Crystal record: K3Ag3P2 (R-3m)

This crystal was built from K3Cu3P2 (R-3m) by replacing Cu by Ag.

How was it computed?
Structure relaxed by r2SCAN in a DFT program. Also run on that structure: the hybrid HSE06 and the hybrid LC-ωPBE+SOC. Relaxed separately: PBEsol.

Computing times, on virtual CPUs of a shared AMD EPYC server
Method | k-points | One run
r2SCAN | 6×6×6 | 47 s on 1 CPU
PBEsol | 6×6×6 | 29 s on 1 CPU
r2SCAN+D4 | 6×6×6 | 32 s on 1 CPU
HSE06 | 4×4×4 | 45 s on 2 CPUs
LC-ωPBE+SOC | 4×4×4 | 2.5 min on 6 CPUs
One run is the wall time to compute the 8-atom cell from scratch, at fixed geometry with those k-points, plus any analysis of its bands, orbitals and charges, which differs between methods.

The formation energy's elemental references include orthorhombic P. LC-ωPBE is a long-range-corrected hybrid that was made for molecules, and leaves out a solid's screening. LC-ωPBE typically makes a semiconductor's gap 4.5 eV too wide.

Where are the atoms?
{"space_group": "R-3m (No. 166, hexagonal axes)", "abc_angstrom": [5.93, 5.93, 20.801], "angles": [90, 90, 120], "sites": [["P", "6c", 0, 0, 0.2514], ["K", "3a", 0, 0, 0], ["K", "6c", 0, 0, 0.4065], ["Ag", "9d", 0, 0.5, 0.5]]}

What is known of its stability?
At 0 K, r2SCAN finds no imaginary vibration at the zone centre.

What does the calculation predict?
Property | Method and value
Band gap (eV) | r2SCAN gives 1.44, HSE06 gives 1.80, PBEsol gives 1.11, LC-ωPBE+SOC gives 5.64
Formation energy (eV/atom) | r2SCAN gives −0.412, PBEsol gives −0.323
Volume per atom (Å³) | r2SCAN gives 26.39, PBEsol gives 25.64
Mean static permittivity | r2SCAN gives 12.2
Bulk modulus (GPa) | PBEsol gives 29
Harmonic-mean electron mass (m_e) | r2SCAN gives 0.311, PBEsol gives 0.277
Harmonic-mean hole mass (m_e) | r2SCAN gives 0.60, PBEsol gives 0.52
Long-wavelength refractive index | r2SCAN gives 2.61
Shear modulus (GPa) | PBEsol gives 12
Debye temperature from elasticity (K) | PBEsol gives 197

In r2SCAN the gap is direct; the valence edge is mainly P p and Ag d; the conduction edge is mainly Ag p and K s.